Crystal record: Y2Hf3ZrRh6 (I4mm)

This crystal was modelled from YHf2Rh3 (P4/mmm) by replacing 25% of the Hf by Ti in an ordered pattern, then replacing Ti by Zr.

How was it computed?
We optimised the atoms and lattice with plane-wave r2SCAN in VASP, keeping the symmetry. We then ran v2-sregTM (VASP) on the result. For comparison we relaxed it with PBEsol (GPAW) and the machine-learned potential PET-OMat-S.

Computing times, on virtual CPUs of a shared AMD EPYC server
Method | k-points | One run
r2SCAN (VASP) | 7×7×7 | not given
PBEsol (GPAW) | 7×7×7 | 9.5 min on 8 CPUs
v2-sregTM (VASP) | 7×7×7 | not given
PET-OMat-S | n/a | under 1 s on 1 CPU
One run is the wall time to compute the 12-atom cell from scratch, at fixed geometry with those k-points, plus any analysis of its bands, orbitals and charges, which differs between methods.

v2-sregTM is a simplified and regularised form of Tao and Mo's meta-GGA. The density of states is a broadened average over interpolated bands, and can be 20% or more from the value at the Fermi level itself.

Where are the atoms?
data_Y2Hf3ZrRh6
_symmetry_space_group_name_H-M 'I4mm'
_symmetry_Int_Tables_number 107
_cell_length_a 4.597
_cell_length_b 4.597
_cell_length_c 20.816
_cell_angle_alpha 90
_cell_angle_beta 90
_cell_angle_gamma 90
loop_
_atom_site_label
_atom_site_fract_x
_atom_site_fract_y
_atom_site_fract_z
Y1 0 0 0.9993
Y2 0 0 0.5003
Rh1 0 0.5 0.2507
Rh2 0 0.5 0.0992
Rh3 0 0.5 0.4002
Zr1 0 0 0.1695
Hf1 0 0 0.6694
Hf2 0 0 0.3309
Hf3 0 0 0.8304

What is known of its stability?
At 0 K, PET-OMat-S finds no imaginary vibration in a supercell of 48 atoms.

What does the calculation predict?
Property | Method and value
Formation energy (eV/atom) | r2SCAN gives −0.922, PBEsol gives −0.841, PET-OMat-S gives −0.862
Volume per atom (Å³) | r2SCAN gives 18.33, PBEsol gives 17.97, PET-OMat-S gives 18.59
Bulk modulus (GPa) | PET-OMat-S gives 135
Density of states within 0.4 eV of E_F (states/eV per atom) | r2SCAN gives 0.69, PBEsol gives 0.78, v2-sregTM gives 0.76

It has no band gap in r2SCAN.